Cu7Al6 (R-3m)

The starting structure is a calculated one from the Alexandria database (agm003212902).

Method
r2SCAN: meta-GGA DFT (our DFT code), gave the structure
HSE06: hybrid DFT (our DFT code), at the r2SCAN geometry
PBEsol: plane-wave DFT (our DFT code), relaxed for itself
PET-OMat-S: machine-learned potential, relaxed for itself

Computing times, on virtual CPUs of a shared AMD EPYC server
Method | k-points | One run
r2SCAN (our DFT code) | 7×7×7 | 64 s on 1 CPU
r2SCAN (VASP) | 7×7×7 | not given
PBEsol (our DFT code) | 7×7×7 | 46 s on 1 CPU
r2SCAN+D3(BJ) (our DFT code) | 7×7×7 | 38 s on 1 CPU
HSE06 (our DFT code) | 7×7×7 | 48 s on 12 CPUs
PET-OMat-S | n/a | under 1 s on 1 CPU
One run is the wall time to compute the 13-atom cell from scratch, at fixed geometry with those k-points, plus any analysis of its bands, orbitals and charges, which differs between methods.

HSE06 tends to make a metal's bands too wide and its moments too large, so a GGA is often nearer to measurement. The density of states is a broadened average over interpolated bands, and can be 20% or more from the value at the Fermi level itself.

Structure
The crystal is trigonal (R-3m). Its primitive cell in extended XYZ format, in Å:
13
Lattice="2.4255 4.201 0 -2.4255 4.201 0 0 -2.8007 8.4216" pbc="T T T"
Al 0 0 4.229
Al 0 5.601 4.193
Al 0 2.801 0.311
Al 0 2.801 8.111
Al 0 2.801 2.955
Al 0 2.801 5.467
Cu 0 0 0
Cu 1.206 4.905 1.997
Cu -1.206 0.696 6.425
Cu 0 6.994 1.997
Cu 0 -1.393 6.425
Cu -1.206 4.905 1.997
Cu 1.206 0.696 6.425

Properties
Property | Method and value
Formation energy (eV/atom) | r2SCAN gives −0.158, PBEsol gives −0.160, PET-OMat-S gives −0.146
Volume per atom (Å³) | r2SCAN gives 13.20, PBEsol gives 13.19, PET-OMat-S gives 13.62
Bulk modulus (GPa) | PBEsol gives 129, PET-OMat-S gives 114
Density of states within 0.4 eV of E_F (states/eV per atom) | r2SCAN gives 0.27, HSE06 gives 0.23, PBEsol gives 0.29
Highest phonon at Γ (cm⁻¹) | PBEsol gives 408, PET-OMat-S gives 404

It has no band gap in r2SCAN. It has none in HSE06 either.

Stability
At 0 K, PBEsol finds no imaginary vibration at the zone centre.